Relaxed structures: In2GaP2As

Biaxial strain was applied to In2GaP2As in the (001) plane. Positive strain is tensile. Indices refer to the conventional cell of the ordered crystal (I-4m2). The atoms and the rest of the lattice relaxed, so that the only stress is the imposed one.

In2GaP2As (I-4m2), relaxed in r2SCAN (VASP):
{"group": "I-4m2", "cell": {"a": 4.105, "c": 17.558}, "sites": [["As", "2c", 0, 0.5, 0.25], ["Ga", "2b", 0, 0, 0.5], ["In", "4e", 0, 0, 0.1589], ["P", "4f", 0, 0.5, 0.5727]]}

In2GaP2As (I-4m2), relaxed in BEEF-vdW (VASP):
{"group": "I-4m2", "cell": {"a": 4.167, "c": 17.82}, "sites": [["As", "2c", 0, 0.5, 0.25], ["Ga", "2b", 0, 0, 0.5], ["In", "4e", 0, 0, 0.1585], ["P", "4f", 0, 0.5, 0.5726]]}

In2GaP2As (I-4m2), relaxed in LDA (SIESTA):
{"group": "I-4m2", "cell": {"a": 4.08, "c": 17.401}, "sites": [["As", "2c", 0, 0.5, 0.25], ["Ga", "2b", 0, 0, 0.5], ["In", "4e", 0, 0, 0.1589], ["P", "4f", 0, 0.5, 0.5729]]}

In2GaP2As (I-4m2), -1.5% biaxial strain in the (001) plane, relaxed in r2SCAN (VASP):
{"group": "I-4m2", "cell": {"a": 4.043, "c": 17.816}, "sites": [["As", "2c", 0, 0.5, 0.25], ["Ga", "2b", 0, 0, 0.5], ["In", "4e", 0, 0, 0.1589], ["P", "4f", 0, 0.5, 0.5727]]}

In2GaP2As (I-4m2), -1.5% biaxial strain in the (001) plane, relaxed in PBEsol (VASP):
{"group": "I-4m2", "cell": {"a": 4.032, "c": 17.741}, "sites": [["As", "2c", 0, 0.5, 0.25], ["Ga", "2b", 0, 0, 0.5], ["In", "4e", 0, 0, 0.1588], ["P", "4f", 0, 0.5, 0.5727]]}

In2GaP2As (I-4m2), -1.5% biaxial strain in the (001) plane, relaxed in BEEF-vdW (VASP):
{"group": "I-4m2", "cell": {"a": 4.104, "c": 18.074}, "sites": [["As", "2c", 0, 0.5, 0.25], ["Ga", "2b", 0, 0, 0.5], ["In", "4e", 0, 0, 0.1586], ["P", "4f", 0, 0.5, 0.5726]]}

In2GaP2As (I-4m2), -1.5% biaxial strain in the (001) plane, relaxed in LDA (SIESTA):
{"group": "I-4m2", "cell": {"a": 4.019, "c": 17.671}, "sites": [["As", "2c", 0, 0.5, 0.25], ["Ga", "2b", 0, 0, 0.5], ["In", "4e", 0, 0, 0.159], ["P", "4f", 0, 0.5, 0.5729]]}

In2GaP2As (I-4m2), +1.5% biaxial strain in the (001) plane, relaxed in r2SCAN (VASP):
{"group": "I-4m2", "cell": {"a": 4.166, "c": 17.288}, "sites": [["As", "2c", 0, 0.5, 0.25], ["Ga", "2b", 0, 0, 0.5], ["In", "4e", 0, 0, 0.1587], ["P", "4f", 0, 0.5, 0.5727]]}

In2GaP2As (I-4m2), +1.5% biaxial strain in the (001) plane, relaxed in PBEsol (VASP):
{"group": "I-4m2", "cell": {"a": 4.155, "c": 17.194}, "sites": [["As", "2c", 0, 0.5, 0.25], ["Ga", "2b", 0, 0, 0.5], ["In", "4e", 0, 0, 0.1585], ["P", "4f", 0, 0.5, 0.5725]]}

In2GaP2As (I-4m2), +1.5% biaxial strain in the (001) plane, relaxed in BEEF-vdW (VASP):
{"group": "I-4m2", "cell": {"a": 4.229, "c": 17.555}, "sites": [["As", "2c", 0, 0.5, 0.25], ["Ga", "2b", 0, 0, 0.5], ["In", "4e", 0, 0, 0.1584], ["P", "4f", 0, 0.5, 0.5726]]}

In2GaP2As (I-4m2), +1.5% biaxial strain in the (001) plane, relaxed in LDA (SIESTA):
{"group": "I-4m2", "cell": {"a": 4.141, "c": 17.124}, "sites": [["As", "2c", 0, 0.5, 0.25], ["Ga", "2b", 0, 0, 0.5], ["In", "4e", 0, 0, 0.1588], ["P", "4f", 0, 0.5, 0.5728]]}

In2GaP2As (I-4m2), +3% biaxial strain in the (001) plane, relaxed in r2SCAN (VASP):
{"group": "I-4m2", "cell": {"a": 4.228, "c": 17.014}, "sites": [["As", "2c", 0, 0.5, 0.25], ["Ga", "2b", 0, 0, 0.5], ["In", "4e", 0, 0, 0.1586], ["P", "4f", 0, 0.5, 0.5726]]}

In2GaP2As (I-4m2), +3% biaxial strain in the (001) plane, relaxed in PBEsol (VASP):
{"group": "I-4m2", "cell": {"a": 4.217, "c": 16.905}, "sites": [["As", "2c", 0, 0.5, 0.25], ["Ga", "2b", 0, 0, 0.5], ["In", "4e", 0, 0, 0.1584], ["P", "4f", 0, 0.5, 0.5724]]}

In2GaP2As (I-4m2), +3% biaxial strain in the (001) plane, relaxed in BEEF-vdW (VASP):
{"group": "I-4m2", "cell": {"a": 4.292, "c": 17.292}, "sites": [["As", "2c", 0, 0.5, 0.25], ["Ga", "2b", 0, 0, 0.5], ["In", "4e", 0, 0, 0.1583], ["P", "4f", 0, 0.5, 0.5726]]}

In2GaP2As (I-4m2), +3% biaxial strain in the (001) plane, relaxed in LDA (SIESTA):
{"group": "I-4m2", "cell": {"a": 4.202, "c": 16.836}, "sites": [["As", "2c", 0, 0.5, 0.25], ["Ga", "2b", 0, 0, 0.5], ["In", "4e", 0, 0, 0.1586], ["P", "4f", 0, 0.5, 0.5727]]}

In2GaP2As (I-4m2), +3% biaxial strain in the (001) plane, other dimensions held, relaxed in r2SCAN (VASP):
{"group": "I-4m2", "cell": {"a": 4.228, "c": 17.558}, "sites": [["As", "2c", 0, 0.5, 0.25], ["Ga", "2b", 0, 0, 0.5], ["In", "4e", 0, 0, 0.159], ["P", "4f", 0, 0.5, 0.573]]}

In2GaP2As (I-4m2), +3% biaxial strain in the (001) plane, other dimensions held, relaxed in PBEsol (VASP):
{"group": "I-4m2", "cell": {"a": 4.217, "c": 17.472}, "sites": [["As", "2c", 0, 0.5, 0.25], ["Ga", "2b", 0, 0, 0.5], ["In", "4e", 0, 0, 0.1587], ["P", "4f", 0, 0.5, 0.5729]]}

In2GaP2As (I-4m2), +3% biaxial strain in the (001) plane, other dimensions held, relaxed in BEEF-vdW (VASP):
{"group": "I-4m2", "cell": {"a": 4.292, "c": 17.82}, "sites": [["As", "2c", 0, 0.5, 0.25], ["Ga", "2b", 0, 0, 0.5], ["In", "4e", 0, 0, 0.1585], ["P", "4f", 0, 0.5, 0.5729]]}

In2GaP2As (I-4m2), +3% biaxial strain in the (001) plane, other dimensions held, relaxed in LDA (SIESTA):
{"group": "I-4m2", "cell": {"a": 4.202, "c": 17.402}, "sites": [["As", "2c", 0, 0.5, 0.25], ["Ga", "2b", 0, 0, 0.5], ["In", "4e", 0, 0, 0.159], ["P", "4f", 0, 0.5, 0.5732]]}
